Relaxed structures: C

Sheets with different numbers of (0001) layers were taken from layered C, stacked as in the bulk. Each sheet stands free in vacuum, and its atoms and in-plane lattice relaxed.

A sheet of C (P63/mmc), 3 layers, relaxed in rVV10:
6
Lattice="2.4702 0 0 -1.2351 2.1393 0 0 0 19.7347" pbc="T T F"
C 0 0 6.467
C 1.235 0.713 6.467
C 0 0 9.867
C 0 1.426 9.867
C 0 0 13.268
C 1.235 0.713 13.268
